Relaxed structures from a DFT study of Sb on Se's site in ZnSe (F-43m)

They can include metastable forms and reference structures, such as a clean host or a free molecule. Learned potentials proposed many of the starting structures, and made any amorphous part.

A periodic cell (1 Sb, 26 Se and 27 Zn atoms, net moment 1 μB), relaxed in HSE06:
54
Lattice="-8.4998 0 8.4998 0 8.4998 8.4998 -8.4998 8.4998 0" pbc="T T T"
Zn -5.666 2.837 2.83
Zn -2.833 5.66 2.832
Zn -5.613 8.439 2.895
Se -9.881 9.921 4.22
Se -4.239 4.233 4.254
Se -7.082 7.043 4.27
Zn -11.331 5.675 5.666
Zn -5.661 5.66 5.661
Zn -0.005 5.663 5.667
Zn -8.478 8.502 5.657
Zn -2.829 8.495 5.667
Zn -11.332 11.321 5.664
Zn -5.644 11.315 5.67
Se -7.124 4.282 7.054
Se -9.926 7.113 7.072
Se -4.243 7.059 7.075
Se -12.778 9.923 7.114
Se -7.078 9.91 7.085
Se -9.918 12.729 7.075
Zn -0.053 8.434 8.432
Zn -5.632 3.02 8.462
Zn -8.508 5.712 8.49
Zn -11.343 8.503 8.519
Zn -5.653 8.497 8.488
Zn -8.496 11.333 8.501
Zn -2.835 11.316 8.482
Zn -11.326 14.162 8.491
Se -9.937 4.275 9.875
Se -12.731 7.047 9.919
Se -7.076 7.093 9.917
Sb -15.58 9.867 9.914
Se -9.912 9.909 9.919
Se -4.25 9.91 9.917
Se -7.079 12.744 9.914
Se -9.932 15.542 9.918
Se -12.715 12.784 9.956
Zn -5.651 5.711 11.344
Zn -8.507 8.495 11.341
Zn -2.82 8.503 11.312
Zn -11.329 11.316 11.348
Zn -8.501 14.158 11.335
Zn -8.529 3.018 11.377
Se -7.079 9.908 12.745
Se -9.922 7.06 12.753
Se -12.72 9.898 12.775
Se -9.925 12.743 12.755
Se -15.535 12.783 12.785
Se -12.731 15.612 12.76
Zn -5.681 8.502 14.173
Zn -8.514 11.318 14.158
Se -9.936 9.905 15.556
Se -12.738 12.741 15.575
Se -15.574 15.538 15.558
Zn -14.158 14.159 16.995

A periodic cell (1 Sb, 26 Se and 27 Zn atoms, charge +3), relaxed in HSE06:
54
Lattice="-8.4998 0 8.4998 0 8.4998 8.4998 -8.4998 8.4998 0" pbc="T T T"
Zn -5.676 5.645 0.03
Zn -8.463 5.645 2.823
Zn -2.85 5.67 2.865
Zn -0.287 3.149 3.096
Zn -5.452 8.442 3.062
Se -9.892 9.844 4.237
Se -4.244 4.217 4.251
Se -7.079 7.08 4.258
Zn -2.827 2.856 5.669
Zn -11.332 5.674 5.664
Zn -5.631 5.665 5.653
Zn -0.027 5.665 5.684
Zn -2.834 8.422 5.662
Zn -8.455 8.49 5.732
Zn -5.65 11.312 5.739
Se -7.142 4.255 7.051
Se -9.923 7.082 7.076
Se -4.253 7.054 7.104
Se -12.76 9.845 7.101
Se -7.069 9.909 7.108
Se -9.902 12.718 7.094
Zn -5.405 3.147 8.207
Zn -0.251 8.442 8.229
Zn -8.491 5.725 8.503
Zn -2.806 5.668 8.47
Zn -11.267 8.493 8.541
Zn -5.67 8.495 8.509
Zn -8.476 11.32 8.52
Zn -2.912 11.324 8.486
Se -9.943 4.255 9.854
Se -12.75 7.091 9.917
Se -7.081 7.079 9.915
Sb -15.581 9.682 9.913
Se -9.889 9.909 9.926
Se -4.268 9.912 9.909
Se -7.075 12.739 9.919
Se -9.884 15.605 9.93
Se -12.733 12.733 9.97
Zn -5.676 5.718 11.321
Zn -8.487 8.496 11.325
Zn -2.895 8.501 11.299
Zn -11.258 11.311 11.346
Zn -5.675 11.325 11.321
Se -9.895 7.055 12.74
Se -7.086 9.911 12.728
Se -9.913 12.788 12.735
Se -12.743 15.577 12.748
Se -12.664 9.959 12.833
Se -15.526 12.734 12.765
Zn -5.696 8.497 14.098
Zn -8.509 11.326 14.081
Se -10.01 9.98 15.484
Se -12.759 12.787 15.586
Se -15.567 15.596 15.599

A periodic cell (1 Sb, 26 Se and 27 Zn atoms, charge +1), relaxed in HSE06:
54
Lattice="-8.4998 0 8.4998 0 8.4998 8.4998 -8.4998 8.4998 0" pbc="T T T"
Zn -2.837 5.658 2.854
Zn -5.59 8.412 2.929
Se -9.821 9.913 4.159
Se -4.242 4.203 4.251
Se -7.078 7.028 4.274
Zn -11.331 5.671 5.666
Zn -5.637 5.657 5.659
Zn -0.027 5.656 5.67
Zn -8.455 8.497 5.668
Zn -2.83 8.482 5.664
Zn -11.334 11.32 5.666
Zn -5.633 11.304 5.687
Se -7.15 4.296 7.039
Se -9.941 7.136 7.061
Se -4.244 7.059 7.08
Se -7.07 9.908 7.086
Se -9.919 12.701 7.078
Se -12.841 9.917 7.178
Zn -5.617 3.147 8.439
Zn -0.076 8.415 8.404
Zn -8.516 5.744 8.48
Zn -2.825 5.658 8.472
Zn -11.335 8.499 8.543
Zn -5.657 8.492 8.493
Zn -8.487 11.318 8.509
Zn -2.844 11.303 8.472
Zn -5.667 14.149 8.502
Se -9.945 4.288 9.852
Se -12.732 7.037 9.925
Se -7.079 7.088 9.918
Sb -15.574 9.815 9.909
Se -9.912 9.909 9.925
Se -4.249 9.909 9.907
Se -7.08 12.736 9.914
Se -9.931 15.535 9.906
Se -12.71 12.79 9.981
Zn -8.504 8.494 11.337
Zn -2.827 8.499 11.285
Zn -5.676 11.319 11.32
Zn -8.496 14.148 11.326
Zn -8.554 3.145 11.404
Zn -5.64 5.745 11.352
Zn -11.316 11.304 11.359
Se -9.915 7.058 12.748
Se -7.088 9.908 12.746
Se -12.722 9.893 12.776
Se -15.507 12.793 12.791
Se -9.92 12.75 12.751
Se -12.717 15.639 12.774
Zn -8.526 11.306 14.145
Zn -5.706 8.499 14.165
Se -9.938 9.893 15.554
Se -12.739 12.748 15.583
Se -15.585 15.528 15.557

A periodic cell (1 Sb, 26 Se and 27 Zn atoms, charge +3), relaxed in DD-RSH-CAM:
54
Lattice="-8.4998 0 8.4998 0 8.4998 8.4998 -8.4998 8.4998 0" pbc="T T T"
Zn -5.556 5.538 0.121
Zn -5.729 8.2 2.755
Zn -2.776 0.122 2.897
Zn -5.587 2.788 2.917
Zn -8.39 5.562 2.925
Zn -2.757 5.564 2.895
Zn -0.208 3.216 3.203
Se -4.164 4.178 4.343
Se -9.772 9.9 4.337
Se -7.056 6.979 4.363
Zn -5.614 5.582 5.732
Zn -11.297 5.723 5.698
Zn -0.077 5.702 5.717
Zn -14.087 8.617 5.719
Zn -5.677 11.323 5.674
Zn -8.39 8.455 5.782
Zn -11.249 11.295 5.762
Se -7.116 4.206 7.136
Se -9.871 7.078 7.128
Se -4.21 7.121 7.059
Se -7.02 9.927 7.128
Se -12.671 9.902 7.239
Se -9.829 12.739 7.18
Zn -0.909 8.205 7.538
Zn -5.309 3.216 8.3
Zn -2.773 5.724 8.43
Zn -8.45 5.713 8.55
Zn -5.617 8.515 8.527
Zn -2.905 11.372 8.498
Zn -11.214 8.455 8.61
Zn -8.414 11.295 8.587
Sb -16.081 8.924 9.384
Se -9.858 4.197 9.877
Se -12.613 6.961 9.946
Se -7.068 7.142 9.932
Se -4.193 9.91 9.938
Se -9.87 9.925 9.984
Se -7.006 12.69 9.998
Se -12.638 12.935 9.99
Se -9.638 15.743 9.968
Zn -11.32 11.33 11.322
Zn -5.625 5.86 11.365
Zn -8.47 8.516 11.386
Se -13.064 9.987 12.427
Se -9.96 12.789 12.73
Se -9.942 7.122 12.794
Se -7.057 9.909 12.814
Se -12.68 15.684 12.809
Se -15.5 12.934 12.854
Zn -11.701 8.547 13.805
Zn -8.496 11.38 14.094
Se -10.349 10.119 15.146
Se -12.762 12.783 15.53
Se -15.503 15.719 15.853

A periodic cell (1 Sb, 26 Se and 27 Zn atoms, charge +2, net moment 1 μB), relaxed in DD-RSH-CAM:
54
Lattice="-8.4998 0 8.4998 0 8.4998 8.4998 -8.4998 8.4998 0" pbc="T T T"
Zn -5.681 5.657 0.026
Zn -8.47 5.657 2.816
Zn -2.845 5.662 2.852
Zn -0.224 3.166 3.046
Zn -5.476 8.427 3.04
Se -9.859 9.862 4.202
Se -4.242 4.208 4.252
Se -7.073 7.063 4.261
Zn -11.33 5.67 5.666
Zn -5.64 5.659 5.654
Zn -2.83 8.437 5.667
Zn -8.447 8.483 5.707
Zn -11.329 11.332 5.668
Zn -5.64 11.311 5.723
Zn -8.515 14.159 5.681
Se -7.154 4.272 7.041
Se -4.249 7.048 7.095
Se -9.927 7.103 7.074
Se -12.797 9.862 7.135
Se -7.071 9.908 7.096
Se -9.911 12.709 7.085
Zn -5.465 3.164 8.265
Zn -0.206 8.432 8.273
Zn -8.498 5.731 8.498
Zn -5.66 8.492 8.498
Zn -8.482 11.318 8.514
Zn -2.89 11.319 8.477
Zn -11.311 14.16 8.483
Zn -11.294 8.486 8.551
Se -9.947 4.266 9.846
Se -12.747 7.073 9.928
Se -7.079 7.087 9.916
Sb -15.569 9.748 9.922
Se -9.901 9.909 9.926
Se -4.257 9.91 9.908
Se -7.079 12.738 9.917
Se -9.902 15.581 9.913
Se -12.725 12.751 9.976
Zn -5.666 5.725 11.33
Zn -8.498 8.492 11.334
Zn -2.87 8.49 11.287
Zn -5.675 11.32 11.32
Zn -11.279 11.31 11.354
Se -9.904 7.049 12.745
Se -7.088 9.91 12.737
Se -9.908 12.785 12.73
Se -12.675 9.942 12.823
Se -15.515 12.754 12.779
Se -12.736 15.596 12.755
Zn -5.707 8.488 14.122
Zn -8.52 11.321 14.101
Se -9.988 9.959 15.505
Se -12.76 12.786 15.592
Se -15.579 15.573 15.584

A periodic cell (1 Sb, 26 Se and 27 Zn atoms, charge +1, net moment 2 μB), relaxed in DD-RSH-CAM:
54
Lattice="-8.4998 0 8.4998 0 8.4998 8.4998 -8.4998 8.4998 0" pbc="T T T"
Zn -5.672 5.668 0.019
Zn -8.478 5.668 2.823
Zn -2.841 5.668 2.842
Zn -0.188 3.018 3.006
Zn -5.504 8.457 3.004
Se -4.245 4.233 4.25
Se -7.079 7.071 4.264
Se -9.925 9.861 4.265
Zn -2.829 2.847 5.667
Zn -11.331 5.666 5.666
Zn -5.652 5.667 5.656
Zn -2.831 8.445 5.665
Zn -8.47 8.486 5.698
Zn -5.651 11.325 5.706
Zn -8.504 14.166 5.676
Se -7.123 4.267 7.05
Se -9.919 7.078 7.079
Se -4.252 7.058 7.096
Se -12.731 9.862 7.07
Se -7.077 9.911 7.095
Se -9.91 12.734 7.087
Zn -5.5 3.017 8.302
Zn -0.173 8.463 8.312
Zn -8.495 5.7 8.5
Zn -11.301 8.486 8.526
Zn -5.663 8.498 8.5
Zn -8.49 11.33 8.507
Zn -2.875 11.332 8.489
Zn -11.319 14.166 8.493
Se -9.941 4.263 9.876
Se -12.739 7.076 9.921
Se -7.08 7.085 9.916
Sb -15.568 9.843 9.927
Se -9.902 9.912 9.919
Se -4.257 9.912 9.914
Se -7.079 12.742 9.917
Se -9.909 15.584 9.919
Se -12.731 12.748 9.95
Zn -5.669 5.696 11.327
Zn -8.498 8.499 11.332
Zn -2.862 8.491 11.31
Zn -11.292 11.325 11.344
Zn -5.668 11.333 11.327
Se -9.902 7.057 12.742
Se -7.082 9.912 12.737
Se -9.908 12.775 12.737
Se -12.672 9.951 12.825
Se -15.543 12.751 12.769
Se -12.743 15.574 12.75
Zn -5.684 8.491 14.131
Zn -8.508 11.333 14.119
Se -9.992 9.963 15.503
Se -12.757 12.774 15.589
Se -15.573 15.579 15.58

A periodic cell (1 Sb, 26 Se and 27 Zn atoms, charge -1), relaxed in DD-RSH-CAM:
54
Lattice="-8.4998 0 8.4998 0 8.4998 8.4998 -8.4998 8.4998 0" pbc="T T T"
Zn -5.664 2.842 2.833
Zn -8.503 5.68 2.838
Zn -11.321 8.5 2.835
Zn -0.037 2.87 2.873
Zn -5.638 8.471 2.857
Se -4.248 4.253 4.249
Se -7.083 7.057 4.274
Se -9.947 9.911 4.284
Zn -8.496 2.836 5.684
Zn -2.831 2.844 5.665
Zn -11.33 5.664 5.666
Zn -5.669 5.678 5.662
Zn -14.162 8.5 5.674
Zn -8.5 8.499 5.657
Se -12.712 9.911 7.048
Se -7.072 4.278 7.052
Se -9.91 7.075 7.087
Se -4.246 7.085 7.079
Se -7.082 9.915 7.082
Se -9.912 12.753 7.083
Zn -11.314 2.836 8.5
Zn -5.621 2.87 8.459
Zn -14.16 5.681 8.494
Zn -8.495 5.651 8.501
Zn -2.829 5.678 8.499
Zn -11.34 8.5 8.495
Zn -5.661 8.503 8.495
Zn -0.025 8.47 8.471
Zn -8.499 11.34 8.498
Se -9.944 4.279 9.922
Se -12.72 7.055 9.912
Se -7.08 7.081 9.916
Sb -15.58 9.93 9.914
Se -9.915 9.915 9.915
Se -4.246 9.914 9.919
Se -12.714 12.781 9.911
Se -7.081 12.752 9.916
Se -9.94 15.554 9.919
Zn -11.333 5.677 11.329
Zn -8.5 8.503 11.335
Zn -11.347 11.337 11.332
Zn -14.166 14.154 11.331
Se -9.911 12.738 12.75
Se -12.749 15.576 12.748
Se -9.916 7.085 12.751
Se -12.724 9.911 12.771
Se -7.078 9.915 12.751
Se -15.585 12.779 12.781
Zn -14.163 11.336 14.149
Zn -8.496 5.678 14.167
Zn -11.332 8.517 14.164
Se -9.937 9.911 15.559
Se -12.747 12.739 15.585
Se -15.577 15.555 15.556

A periodic cell (1 Sb, 26 Se and 27 Zn atoms, net moment 1 μB), relaxed in DD-RSH-CAM:
54
Lattice="-8.4998 0 8.4998 0 8.4998 8.4998 -8.4998 8.4998 0" pbc="T T T"
Zn -5.667 2.836 2.83
Zn -2.834 5.659 2.835
Zn -5.598 8.423 2.911
Se -9.876 9.924 4.215
Se -4.238 4.23 4.254
Se -7.087 7.039 4.274
Zn -11.331 5.674 5.666
Zn -5.658 5.658 5.66
Zn -0.008 5.66 5.668
Zn -8.479 8.503 5.658
Zn -2.829 8.489 5.667
Zn -11.331 11.315 5.665
Zn -5.643 11.314 5.673
Se -7.13 4.288 7.047
Se -9.928 7.115 7.071
Se -4.245 7.059 7.077
Se -12.783 9.925 7.119
Se -7.078 9.911 7.086
Se -9.919 12.726 7.074
Zn -0.069 8.417 8.416
Zn -5.627 3.037 8.457
Zn -8.509 5.714 8.489
Zn -11.342 8.504 8.518
Zn -5.654 8.497 8.489
Zn -8.496 11.332 8.501
Zn -2.837 11.315 8.482
Zn -11.325 14.161 8.488
Se -9.943 4.28 9.869
Se -12.727 7.044 9.915
Se -7.076 7.094 9.917
Sb -15.58 9.857 9.914
Se -9.911 9.91 9.918
Se -4.251 9.911 9.918
Se -7.079 12.743 9.914
Se -9.936 15.539 9.922
Se -12.71 12.789 9.962
Zn -5.65 5.714 11.346
Zn -8.506 8.495 11.341
Zn -2.82 8.504 11.313
Zn -11.327 11.315 11.349
Zn -8.501 14.155 11.335
Zn -8.533 3.034 11.382
Se -7.079 9.909 12.744
Se -9.92 7.061 12.751
Se -12.716 9.902 12.779
Se -9.924 12.744 12.755
Se -15.529 12.789 12.791
Se -12.73 15.614 12.762
Zn -5.68 8.503 14.172
Zn -8.514 11.318 14.155
Se -9.941 9.909 15.551
Se -12.738 12.743 15.575
Se -15.569 15.535 15.553
Zn -14.158 14.157 16.996

A periodic cell (1 Sb, 26 Se and 27 Zn atoms, charge +1), relaxed in DD-RSH-CAM:
54
Lattice="-8.4998 0 8.4998 0 8.4998 8.4998 -8.4998 8.4998 0" pbc="T T T"
Zn -2.838 5.652 2.853
Zn -5.571 8.394 2.95
Se -9.803 9.919 4.142
Se -4.237 4.198 4.255
Se -7.08 7.026 4.276
Zn -11.33 5.671 5.666
Zn -5.637 5.652 5.658
Zn -0.027 5.65 5.67
Zn -8.453 8.499 5.666
Zn -2.83 8.476 5.664
Zn -11.334 11.299 5.666
Zn -5.632 11.303 5.69
Se -7.161 4.303 7.034
Se -9.947 7.146 7.057
Se -4.244 7.056 7.081
Se -7.07 9.908 7.087
Se -9.923 12.696 7.074
Se -12.86 9.922 7.196
Zn -5.621 3.174 8.442
Zn -0.095 8.396 8.384
Zn -2.824 5.652 8.473
Zn -8.521 5.751 8.475
Zn -11.338 8.502 8.546
Zn -5.657 8.49 8.493
Zn -8.487 11.319 8.509
Zn -2.846 11.301 8.472
Zn -5.668 14.148 8.503
Se -9.947 4.293 9.841
Se -12.731 7.036 9.924
Se -7.079 7.087 9.918
Sb -15.573 9.787 9.908
Se -9.911 9.91 9.925
Se -4.25 9.91 9.907
Se -7.08 12.738 9.914
Se -9.931 15.534 9.907
Se -12.708 12.796 9.991
Zn -8.503 8.492 11.337
Zn -2.825 8.502 11.283
Zn -5.675 11.32 11.32
Zn -8.495 14.147 11.325
Zn -8.55 3.172 11.402
Zn -5.635 5.753 11.357
Zn -11.314 11.302 11.359
Se -9.915 7.056 12.747
Se -7.088 9.909 12.745
Se -9.92 12.751 12.75
Se -12.719 9.896 12.779
Se -15.496 12.799 12.795
Se -12.712 15.649 12.779
Zn -8.527 11.305 14.142
Zn -5.708 8.501 14.168
Se -9.941 9.897 15.55
Se -12.739 12.75 15.584
Se -15.583 15.526 15.555

A periodic cell (27 Se and 27 Zn atoms), relaxed in DD-RSH-CAM:
54
Lattice="-8.4998 0 8.4998 0 8.4998 8.4998 -8.4998 8.4998 0" pbc="T T T"
Zn -0.027 2.832 2.812
Zn -5.701 8.481 2.799
Se -4.266 4.253 4.233
Se -7.111 7.071 4.228
Se -9.938 9.909 4.232
Zn -2.853 2.836 5.646
Zn -5.676 5.68 5.649
Zn -8.522 8.498 5.648
Zn -5.69 11.326 5.637
Se -7.096 4.259 7.066
Se -9.938 7.072 7.062
Se -4.261 7.096 7.058
Se -12.767 9.909 7.062
Se -7.106 9.91 7.061
Se -9.938 12.744 7.062
Zn -5.688 2.831 8.473
Zn -8.517 5.673 8.483
Zn -2.857 5.674 8.471
Zn -11.351 8.498 8.478
Zn -5.687 8.504 8.48
Zn -0.023 8.494 8.476
Zn -8.522 11.333 8.478
Zn -5.692 14.158 8.474
Se -9.935 4.258 9.903
Se -12.772 7.072 9.888
Se -7.098 7.082 9.901
Se -15.61 9.912 9.89
Se -9.939 9.91 9.894
Se -4.269 9.918 9.899
Se -12.772 12.745 9.892
Se -7.103 12.74 9.897
Se -9.941 15.581 9.9
Zn -11.351 5.681 11.324
Zn -5.688 5.667 11.312
Zn -8.519 8.504 11.312
Zn -2.859 8.506 11.314
Zn -11.364 11.325 11.31
Zn -5.683 11.338 11.317
Zn -8.526 14.157 11.308
Se -9.941 7.097 12.738
Se -12.779 9.897 12.722
Se -7.101 9.918 12.73
Se -15.608 12.746 12.728
Se -9.943 12.742 12.724
Se -12.771 15.579 12.729
Zn -8.528 5.675 14.143
Zn -5.686 8.506 14.141
Zn -11.355 8.556 14.144
Zn -8.511 11.349 14.145
Zn -11.354 14.165 14.145
Se -9.933 9.932 15.566
Se -12.777 12.742 15.557
Se -15.598 15.58 15.559
Zn -11.355 11.349 16.988

A periodic cell (1 Sb, 26 Se and 27 Zn atoms, charge +3), relaxed in HSE06:
54
Lattice="-8.4998 0 8.4998 0 8.4998 8.4998 -8.4998 8.4998 0" pbc="T T T"
Zn -5.553 5.539 0.116
Zn -5.74 8.242 2.755
Zn -2.783 0.123 2.899
Zn -5.592 2.797 2.909
Zn -8.389 5.555 2.934
Zn -2.78 5.579 2.882
Zn -0.246 3.24 3.215
Se -4.169 4.183 4.333
Se -9.785 9.907 4.333
Se -7.054 6.988 4.356
Zn -5.591 0.119 5.709
Zn -5.62 5.585 5.716
Zn -11.296 5.721 5.699
Zn -0.087 5.699 5.697
Zn -5.679 11.328 5.681
Zn -8.396 8.46 5.776
Zn -11.249 11.309 5.754
Se -7.119 4.216 7.119
Se -9.872 7.078 7.127
Se -4.226 7.12 7.051
Se -7.022 9.923 7.128
Se -12.669 9.906 7.217
Se -9.827 12.747 7.175
Zn -0.887 8.131 7.568
Zn -5.286 3.245 8.251
Zn -2.795 5.714 8.414
Zn -8.448 5.716 8.548
Zn -5.622 8.516 8.53
Zn -2.898 11.357 8.507
Zn -11.221 8.46 8.603
Zn -8.415 11.296 8.584
Sb -16.067 8.941 9.412
Se -9.873 4.214 9.879
Se -12.638 6.984 9.945
Se -7.064 7.136 9.936
Se -4.2 9.909 9.943
Se -9.87 9.923 9.978
Se -7.01 12.693 9.991
Se -12.645 12.924 9.983
Se -9.636 15.74 9.977
Zn -11.317 11.33 11.317
Zn -5.629 5.854 11.368
Zn -8.467 8.517 11.38
Se -13.021 9.98 12.474
Se -9.955 12.775 12.742
Se -9.946 7.12 12.777
Se -7.053 9.908 12.801
Se -12.682 15.677 12.809
Se -15.513 12.92 12.85
Zn -11.66 8.548 13.843
Zn -8.491 11.363 14.094
Se -10.281 10.07 15.212
Se -12.748 12.771 15.54
Se -15.502 15.725 15.857
